Orthorhombic WMoS3O from first principles

This crystal was modelled from WMoO4 (P-1; itself made from WO2 by substitution) by replacing 75% of the O by S in an ordered pattern.

We optimised the atoms and lattice with plane-wave r2SCAN in VASP, keeping the symmetry. For comparison we relaxed it with PBEsol (VASP) and the machine-learned potential PET-MAD-S 1.6.

Computing times, on virtual CPUs of a shared server
Method | k-points | One run
r2SCAN (VASP) | 14×8×8 | 5.7 min on 2 CPUs
PBEsol (VASP) | 14×8×8 | 2.4 min on 2 CPUs
revTPSS (VASP) | 14×8×8 | 5.7 min on 2 CPUs
PET-MAD-S 1.6 | n/a | under 1 s on 1 CPU
One run is the wall time to compute the 6-atom cell from scratch, at fixed geometry with those k-points, plus any analysis of its bands, orbitals and charges, which differs between methods.

The density of states is a broadened average over interpolated bands, and can be 20% or more from the value at the Fermi level itself. The formation energy's elemental references include the S8 molecule.

The crystal is orthorhombic (Amm2). Its primitive cell in JSON:
{"lattice_angstrom": [[3.1429, 0.0114, -0.0002], [-0.0202, 5.5888, 0.2878], [-0.0007, 0.2874, 5.5888]], "species": ["S", "S", "S", "O", "Mo", "W"], "fractional": [[0.5, 0.2161, 0.7154], [0.0, 0.293, 0.207], [0.5, 0.7846, 0.2839], [0.0, 0.7066, 0.7934], [0.0, 0.9785, 0.5215], [0.5, 0.5212, 0.9788]]}

At 0 K, PET-MAD-S 1.6 finds it unstable, with imaginary vibration in a supercell of 12 atoms (down to 139i cm⁻¹).

Property | r2SCAN | PBEsol | PET-MAD-S 1.6
Formation energy (eV/atom) | −0.809 | −0.799 | n/a
Volume per atom (Å³) | 16.32 | 15.95 | 16.21
Bulk modulus (GPa) | n/a | n/a | 179
Density of states within 0.4 eV of E_F (states/eV per atom) | 0.54 | 0.51 | n/a

It has no band gap in r2SCAN, and the states at the Fermi level are mainly Mo d and W d.